Relaxed structures: Hf2GeSiO8

In Hf2GeSiO8, one Hf atom in 4 (site 1 of 2) was replaced by Zr, In or Ta. All runs used one cell of 24 atoms, in which the atoms and the lattice relaxed.

Zr substituting for Hf (site 1 of 2) in Hf2GeSiO8 (I-4), 1 in 4, relaxed in PBE (GPAW) (doubtful):
24
Lattice="-2.4206 -2.4206 5.3036 -2.4206 -2.4206 -5.3036 4.8413 -4.8413 0" pbc="T T T"
O 1.074 -6.446 -4.44
O -1.074 -3.237 -4.44
Hf 0.002 -7.262 -2.652
Si 2.418 -4.839 -2.652
Hf -0.002 -2.42 -2.652
O 1.608 -6.056 -1.821
O -1.608 -3.626 -1.821
O 0.818 -8.337 -0.866
O -0.817 -6.187 -0.865
O 0.817 -3.495 -0.865
O -0.818 -1.345 -0.866
Ge 0 -4.841 -0.001
Zr -2.421 -2.421 0.001
Hf 2.421 -2.421 -0.001
Ge 0 0 0.001
O 1.344 -5.66 0.867
O -1.344 -4.023 0.867
O 1.216 -8.072 1.824
O -1.221 -6.454 1.815
O 1.221 -3.228 1.815
O -1.216 -1.611 1.824
Si 0.003 -2.423 2.652
O 0.805 -6.04 3.485
O -0.805 -3.643 3.485

In substituting for Hf (site 1 of 2) in Hf2GeSiO8 (I-4), 1 in 4, spin-polarized, relaxed in PBE (GPAW):
24
Lattice="-2.4243 -2.4192 5.3799 -2.4243 -2.4192 -5.3799 4.8536 -4.8433 0" pbc="T T T"
O 1.06 -6.46 -4.524
O -1.055 -3.221 -4.524
Si -2.405 -4.849 -2.691
Si 2.41 -4.833 -2.691
O 1.55 -6.01 -1.875
O -1.545 -3.671 -1.875
O 0.797 -8.365 -0.925
O -0.808 -6.203 -0.86
O 0.813 -3.479 -0.86
O -0.793 -1.316 -0.925
Ge 0.002 -4.841 0.005
In -2.424 -2.419 -0.007
Hf 2.427 -2.422 0
Ge 0 0 -0.001
O 1.318 -5.644 0.933
O -1.313 -4.038 0.933
O -1.235 -6.456 1.835
O 1.24 -3.226 1.835
O 1.174 -8.106 1.882
O -1.169 -1.576 1.882
Hf 2.437 -4.858 2.692
Hf -2.433 -4.824 2.692
O 0.779 -6.028 3.535
O -0.774 -3.654 3.535

Ta substituting for Hf (site 1 of 2) in Hf2GeSiO8 (I-4), 1 in 4, spin-polarized, relaxed in PBE (GPAW):
24
Lattice="-2.4215 -2.4215 5.2498 -2.4215 -2.4215 -5.2498 4.8416 -4.8414 0" pbc="T T T"
O 1.089 -6.444 -4.384
O -1.091 -3.241 -4.384
Hf 0.005 -7.256 -2.624
Hf -0.007 -2.429 -2.624
O 1.658 -6.083 -1.782
O -1.66 -3.601 -1.782
O 0.811 -8.316 -0.87
O -0.812 -6.181 -0.857
O 0.81 -3.504 -0.857
O -0.812 -1.369 -0.87
Ge -0.001 -4.842 0.027
Ta -2.422 -2.421 -0.002
Hf 2.421 -2.421 0.001
O 1.379 -5.644 0.86
O -1.38 -4.04 0.86
O 1.245 -8.038 1.766
O -1.219 -6.467 1.806
O 1.217 -3.217 1.806
O -1.246 -1.646 1.766
Si 0.016 -7.264 2.625
Si -0.017 -2.421 2.625
O 0.809 -6.04 3.459
O -0.81 -3.645 3.459
Ge -2.422 -2.421 5.224
